Relaxed structures: Ir2Co4Pt

Films of Ir2Co4Pt with (100) faces were cut to different thicknesses. Each has the bulk's composition, and bare surfaces. Indices refer to the conventional cell of the ordered crystal (Imm2). The in-plane lattice was held at the bulk's, and all atoms relaxed.

The (100) surface of Ir2Co4Pt (Imm2), 3.9 Å film, spin-polarized, relaxed in PBEsol:
21
Lattice="3.5601 0 0 0 18.2101 0 0 0 15.6163" pbc="T T F"
Pt 1.78 3.908 6.481
Ir 1.78 6.521 6.567
Ir 1.78 9.055 6.579
Co 1.78 1.388 6.665
Co 1.78 11.541 6.671
Co 1.78 14.364 6.666
Co 1.78 16.962 6.656
Ir 0 0.08 7.808
Co 0 2.609 7.808
Co 0 5.221 7.808
Co 0 7.783 7.808
Co 0 10.353 7.808
Pt 0 12.932 7.808
Ir 0 15.646 7.808
Co 1.78 11.541 8.946
Co 1.78 1.388 8.951
Ir 1.78 6.521 9.05
Ir 1.78 9.055 9.038
Co 1.78 14.364 8.95
Co 1.78 16.962 8.961
Pt 1.78 3.908 9.136

The (100) surface of Ir2Co4Pt (Imm2), 5.2 Å film, spin-polarized, relaxed in PBEsol:
28
Lattice="3.5601 0 0 0 18.2101 0 0 0 16.9245" pbc="T T F"
Co 1.78 14.414 6.544
Pt 1.78 3.884 6.618
Co 1.78 11.517 6.63
Co 1.78 16.974 6.563
Co 1.78 1.383 6.736
Ir 1.78 6.502 6.712
Ir 1.78 9.051 6.652
Pt 0 12.965 7.525
Ir 0 15.644 7.625
Ir 0 0.044 7.705
Co 0 10.394 7.729
Co 0 2.582 7.846
Co 0 5.218 7.877
Co 0 7.794 7.854
Co 1.78 14.323 9.048
Co 1.78 11.687 9.079
Co 1.78 16.899 9.07
Co 1.78 1.289 9.195
Ir 1.78 9.149 9.22
Ir 1.78 6.539 9.3
Pt 1.78 3.86 9.4
Co 0 10.488 10.189
Ir 0 15.607 10.212
Co 0 2.412 10.294
Pt 0 12.989 10.306
Ir 0 18.156 10.273
Co 0 5.309 10.381
Co 0 7.869 10.362

The (100) surface of Ir2Co4Pt (Imm2), 6.5 Å film, spin-polarized, relaxed in PBEsol:
35
Lattice="3.5601 0 0 0 18.2101 0 0 0 18.2326" pbc="T T F"
Pt 1.78 3.869 6.509
Ir 1.78 6.533 6.593
Ir 1.78 9.11 6.607
Co 1.78 1.322 6.702
Co 1.78 11.587 6.687
Co 1.78 14.38 6.66
Co 1.78 16.941 6.657
Pt 0 12.965 7.694
Ir 0 0.023 7.767
Co 0 2.53 7.766
Co 0 5.25 7.766
Co 0 7.826 7.782
Co 0 10.407 7.782
Ir 0 15.63 7.757
Co 1.78 1.311 9.116
Pt 1.78 3.851 9.116
Ir 1.78 6.519 9.116
Ir 1.78 9.128 9.116
Co 1.78 11.659 9.116
Co 1.78 14.332 9.116
Co 1.78 16.924 9.116
Ir 0 0.023 10.466
Co 0 2.53 10.467
Co 0 5.25 10.466
Co 0 7.826 10.45
Co 0 10.407 10.451
Pt 0 12.965 10.539
Ir 0 15.63 10.476
Co 1.78 1.322 11.53
Co 1.78 11.587 11.546
Ir 1.78 6.533 11.639
Ir 1.78 9.11 11.625
Co 1.78 14.38 11.572
Co 1.78 16.941 11.576
Pt 1.78 3.869 11.724
